Relaxed structures: GaSe

In GaSe, every Se atom was replaced by S or Te. Each began in the structure of GaSe, and the atoms and the lattice relaxed within its symmetry.

GaS (R3m), relaxed in PBE+D3(BJ) (VASP):
{"group": "R3m", "cell": {"a": 3.588, "c": 23.02}, "sites": [["Ga", "3a", 0, 0, 0.053], ["Ga", "3a", 0, 0, 0.9467], ["S", "3a", 0, 0, 0.2327], ["S", "3a", 0, 0, 0.4336]]}

GaTe (R3m), relaxed in PBE+D3(BJ) (VASP):
{"group": "R3m", "cell": {"a": 4.083, "c": 24.782}, "sites": [["Ga", "3a", 0, 0, 0.0495], ["Ga", "3a", 0, 0, 0.951], ["Te", "3a", 0, 0, 0.566], ["Te", "3a", 0, 0, 0.7675]]}
